Crystal record: HfTiNb4Ga6 (C2/m)

HfTiNb4Ga6 was modelled from TiV2Ga3 (Cmmm) by replacing V by Nb, then replacing 50% of the Ti by Hf in an ordered pattern.

The geometry is from r2SCAN (our DFT code, 500 eV cutoff) under symmetry constraints. Values from the hybrid HSE06 (our DFT code) and PBEsol (our DFT code) follow a separate relaxation.

Computing times, on virtual CPUs of a shared AMD EPYC server
Method | k-points | One run
r2SCAN (our DFT code) | 6×6×5 | 91 s on 1 CPU
r2SCAN (VASP) | 6×6×5 | not given
PBEsol (our DFT code) | 6×6×5 | 69 s on 1 CPU
r2SCAN+SOC (our DFT code) | 6×6×5 | 84 s on 4 CPUs
TM (VASP) | 6×6×5 | not given
HSE06 (our DFT code) | 6×6×5 | 57 s on 8 CPUs
One run is the wall time to compute the 12-atom cell from scratch, at fixed geometry with those k-points, plus any analysis of its bands, orbitals and charges, which differs between methods.

HSE06 tends to make a metal's bands too wide and its moments too large, so a GGA is often nearer to measurement. The density of states is a broadened average over interpolated bands, and can be 20% or more from the value at the Fermi level itself. The k-mesh alone can make changes of about 3% in the density of states, so its trend here is hardly resolved.

The crystal is monoclinic (C2/m). Its primitive cell in POSCAR format:
HfTiNb4Ga6
1.0
4.0593 0.0003 4.0906
-4.0593 -0.0003 4.0906
2.0291 -5.9491 0
Hf Ti Nb Ga
1 1 4 6
Direct
0 0 0
0.5 0.5 0
0.1692 0.8308 0.3393
0.6624 0.3376 0.3345
0.3376 0.6624 0.6655
0.8308 0.1692 0.6607
0.5 0 0
0 0.5 0
0.3344 0.1679 0.6667
0.8321 0.6656 0.6667
0.6656 0.8321 0.3333
0.1679 0.3344 0.3333

Property | r2SCAN | HSE06 | PBEsol
Formation energy (eV/atom) | −0.373 | −0.396 | −0.359
Volume per atom (Å³) | 16.46 | 16.46 | 16.13
Bulk modulus (GPa) | n/a | n/a | 148
Density of states within 0.4 eV of E_F (states/eV per atom) | 0.44 | 0.35 | 0.48
Shear modulus (GPa) | n/a | n/a | 52

It has no band gap in r2SCAN. It has none in HSE06 either.

At 0 K, PBEsol finds no imaginary vibration at the zone centre, though the machine-learned potential MACE-MPA-0 finds a vibration that is very soft or unstable. Its r2SCAN energy of mixing from TiNb2Ga3 and HfNb2Ga3 in the Cmmm structure is +7 meV/atom.